Relaxed structures: Mg3Cd

Films of Mg3Cd with (0001) faces were cut to different thicknesses. Each has the bulk's composition, and bare surfaces. The in-plane lattice was held at the bulk's, and all atoms relaxed.

The (0001) surface of Mg3Cd (P63/mmc), 5.1 Å film, relaxed in PBE (VASP):
8
Lattice="6.3118 0 0 -3.1559 5.4662 0 0 0 15.5329" pbc="T T F"
Mg 0 1.828 6.47
Cd 3.156 1.822 6.546
Mg -1.573 4.552 6.47
Mg 1.573 4.552 6.47
Cd 0 3.644 8.987
Mg 1.583 0.914 9.063
Mg 4.729 0.914 9.063
Mg 3.156 3.638 9.063

The (0001) surface of Mg3Cd (P63/mmc), 7.6 Å film, relaxed in PBE (VASP):
12
Lattice="6.3118 0 0 -3.1559 5.4662 0 0 0 18.0658" pbc="T T F"
Mg 0 1.836 6.396
Cd 3.156 1.822 6.449
Mg -1.566 4.548 6.396
Mg 1.566 4.548 6.396
Mg 1.583 0.914 9.033
Mg 4.729 0.914 9.033
Cd 0 3.644 9.033
Mg 3.156 3.639 9.033
Cd 3.156 1.822 11.617
Mg 0 1.836 11.67
Mg -1.566 4.548 11.67
Mg 1.566 4.548 11.67

The (0001) surface of Mg3Cd (P63/mmc), 10.1 Å film, relaxed in PBE (VASP):
16
Lattice="6.3118 0 0 -3.1559 5.4662 0 0 0 20.5988" pbc="T T F"
Mg 0 1.833 6.359
Cd 3.156 1.822 6.411
Mg -1.569 4.55 6.359
Mg 1.569 4.55 6.359
Mg 1.583 0.914 8.986
Mg 4.729 0.914 8.986
Cd 0 3.644 8.983
Mg 3.156 3.638 8.986
Mg 0 1.828 11.613
Cd 3.156 1.822 11.616
Mg -1.573 4.552 11.613
Mg 1.573 4.552 11.613
Mg 1.587 0.916 14.24
Mg 4.725 0.916 14.24
Cd 0 3.644 14.187
Mg 3.156 3.633 14.24
